Relaxed structures: ScBO3

In ScBO3, every Sc atom was replaced by Al or Lu. Each began in the structure of ScBO3, and the atoms and the lattice relaxed within its symmetry.

ScBO3 (R-3c), relaxed in PBEsol (VASP):
{"group": "R-3c", "cell": {"a": 4.765, "c": 15.221}, "sites": [["B", "6a", 0, 0, 0.25], ["O", "18e", 0, 0.2904, 0.25], ["Sc", "6b", 0, 0, 0]]}

AlBO3 (R-3c), relaxed in PBEsol (VASP):
{"group": "R-3c", "cell": {"a": 4.477, "c": 13.724}, "sites": [["Al", "6b", 0, 0, 0], ["B", "6a", 0, 0, 0.25], ["O", "18e", 0, 0.309, 0.25]]}

LuBO3 (R-3c), relaxed in PBEsol (VASP):
{"group": "R-3c", "cell": {"a": 4.921, "c": 16.079}, "sites": [["B", "6a", 0, 0, 0.25], ["Lu", "6b", 0, 0, 0], ["O", "18e", 0, 0.2813, 0.75]]}

LuBO3 (R-3c), held on the lattice of ScBO3, relaxed in PBEsol (VASP):
{"group": "R-3c", "cell": {"a": 4.765, "c": 15.221}, "sites": [["B", "6a", 0, 0, 0.25], ["Lu", "6b", 0, 0, 0], ["O", "18e", 0, 0.2851, 0.75]]}

LuBO3 (R-3c), held on the lattice of ScBO3, relaxed in PBE (CP2K):
{"group": "R-3c", "cell": {"a": 4.795, "c": 15.49}, "sites": [["B", "6a", 0, 0, 0.25], ["Lu", "6b", 0, 0, 0], ["O", "18e", 0, 0.2849, 0.25]]}
